Relaxed structures: TiAu4

Films of TiAu4 with (101) faces were cut to different thicknesses. Each has the bulk's composition, and bare surfaces. The in-plane lattice was held at the bulk's, and all atoms relaxed.

The (101) surface of TiAu4 (I4/m), 6.7 Å film, relaxed in r2SCAN:
10
Lattice="5.0253 0.0017 0 -0.7901 4.9628 0 0 0 19.0352" pbc="T T F"
Au 2.542 4.207 6.417
Au 0.827 0.221 7.056
Ti 3.441 1.337 8.015
Au 0.955 2.644 8.317
Au 3.496 3.835 9.168
Au 1.805 0.22 9.867
Au 4.346 1.411 10.719
Ti 1.86 2.718 11.02
Au -0.551 3.833 11.979
Au 1.97 4.811 12.618

The (101) surface of TiAu4 (I4/m), 6.7 Å film, relaxed in PBEsol:
10
Lattice="4.9803 0 0 -0.7847 4.9181 0 0 0 19.0352" pbc="T T F"
Au 2.541 3.998 6.535
Au 0.834 0.146 7.092
Ti 3.41 1.328 7.958
Au 0.927 2.564 8.367
Au 3.453 3.805 9.206
Au 1.8 0.211 9.83
Au 4.326 1.452 10.668
Ti 1.843 2.689 11.077
Au -0.562 3.871 11.943
Au 2.712 0.019 12.5

The (101) surface of TiAu4 (I4/m), 10.1 Å film, relaxed in r2SCAN:
15
Lattice="5.0253 0.0017 0 -0.7901 4.9628 0 0 0 22.4081" pbc="T T F"
Au 2.547 4.046 6.474
Au 0.826 0.16 7.052
Ti 3.422 1.316 7.922
Au 0.944 2.583 8.341
Au 3.456 3.835 9.161
Au 1.838 0.192 9.848
Au 4.359 1.491 10.497
Ti 1.859 2.703 11.204
Au 4.385 3.917 11.912
Au 2.67 0.251 12.56
Au 0.262 1.57 13.247
Au 2.774 2.822 14.067
Ti 0.297 4.09 14.486
Au 3.682 0.283 15.356
Au 1.171 1.359 15.934

The (101) surface of TiAu4 (I4/m), 10.1 Å film, relaxed in PBEsol:
15
Lattice="4.9803 0 0 -0.7847 4.9181 0 0 0 22.4081" pbc="T T F"
Au 2.556 3.934 6.541
Au 0.849 0.118 7.107
Ti 3.408 1.304 7.915
Au 0.944 2.542 8.38
Au 3.438 3.802 9.193
Au 1.828 0.182 9.857
Au 4.319 1.47 10.499
Ti 1.842 2.678 11.204
Au 4.344 3.885 11.909
Au 2.64 0.255 12.551
Au 0.245 1.553 13.215
Au 2.74 2.813 14.028
Ti 0.275 4.051 14.493
Au 3.619 0.319 15.301
Au 1.127 1.421 15.867

The (101) surface of TiAu4 (I4/m), 13.5 Å film, relaxed in r2SCAN:
20
Lattice="5.0253 0.0017 0 -0.7901 4.9628 0 0 0 25.7811" pbc="T T F"
Au 2.555 4.068 6.449
Au 0.836 0.165 7.044
Ti 3.432 1.315 7.915
Au 0.951 2.589 8.325
Au 3.459 3.836 9.148
Au 1.842 0.194 9.842
Au 4.369 1.492 10.492
Ti 1.859 2.708 11.165
Au -0.608 3.916 11.909
Au 2.659 0.257 12.534
Au 0.267 1.536 13.247
Au 2.743 2.84 13.872
Ti 0.276 4.048 14.616
Au 3.582 0.303 15.289
Au 1.083 1.599 15.939
Au 3.701 2.922 16.633
Au 1.184 4.167 17.456
Ti 4.519 0.48 17.866
Au 2.09 1.628 18.737
Au -0.42 2.688 19.332

The (101) surface of TiAu4 (I4/m), 13.5 Å film, relaxed in PBEsol:
20
Lattice="4.9803 0 0 -0.7847 4.9181 0 0 0 25.7811" pbc="T T F"
Au 2.567 3.942 6.536
Au 0.861 0.118 7.109
Ti 3.422 1.301 7.917
Au 0.953 2.54 8.378
Au 3.447 3.798 9.194
Au 1.839 0.181 9.859
Au 4.336 1.467 10.508
Ti 1.846 2.676 11.183
Au -0.602 3.882 11.914
Au 2.641 0.256 12.534
Au 0.258 1.52 13.247
Au 2.716 2.812 13.868
Ti 0.267 4.019 14.598
Au 3.543 0.309 15.273
Au 1.06 1.595 15.922
Au 3.648 2.896 16.587
Au 1.16 4.154 17.403
Ti 4.457 0.475 17.864
Au 2.037 1.658 18.672
Au 4.527 2.752 19.245

The (101) surface of TiAu4 (I4/m), 16.9 Å film, relaxed in r2SCAN:
25
Lattice="5.0253 0.0017 0 -0.7901 4.9628 0 0 0 29.154" pbc="T T F"
Au 2.55 4.07 6.43
Au 0.832 0.163 7.027
Ti 3.431 1.313 7.896
Au 0.953 2.586 8.31
Au 3.462 3.834 9.131
Au 1.845 0.193 9.825
Au 4.372 1.49 10.479
Ti 1.863 2.709 11.146
Au -0.607 3.914 11.892
Au 2.662 0.256 12.523
Au 0.272 1.539 13.237
Au 2.751 2.841 13.87
Ti 0.276 4.053 14.577
Au 3.617 0.304 15.284
Au 1.07 1.604 15.917
Au 3.706 2.889 16.631
Au 1.159 4.193 17.262
Ti 4.504 0.437 18.008
Au 1.996 1.655 18.675
Au 4.523 2.952 19.329
Au 2.115 4.274 20.022
Au 0.389 0.557 20.843
Ti 2.937 1.833 21.258
Au 0.51 2.98 22.127
Au 3.027 4.038 22.724

The (101) surface of TiAu4 (I4/m), 16.9 Å film, relaxed in PBEsol:
25
Lattice="4.9803 0 0 -0.7847 4.9181 0 0 0 29.154" pbc="T T F"
Au 2.587 3.926 6.528
Au 0.882 0.102 7.101
Ti 3.443 1.285 7.907
Au 0.975 2.523 8.373
Au 3.467 3.782 9.189
Au 1.86 0.166 9.853
Au 4.356 1.452 10.504
Ti 1.865 2.664 11.178
Au -0.589 3.869 11.908
Au 2.656 0.245 12.534
Au 0.275 1.515 13.244
Au 2.734 2.806 13.879
Ti 0.272 4.016 14.577
Au 3.576 0.309 15.275
Au 1.055 1.6 15.91
Au 3.654 2.869 16.62
Au 1.133 4.164 17.246
Ti 4.445 0.451 17.976
Au 1.953 1.663 18.65
Au 4.45 2.948 19.301
Au 2.057 4.251 19.965
Au 0.354 0.591 20.781
Ti 2.867 1.83 21.247
Au 0.448 3.013 22.053
Au 2.938 4.107 22.626
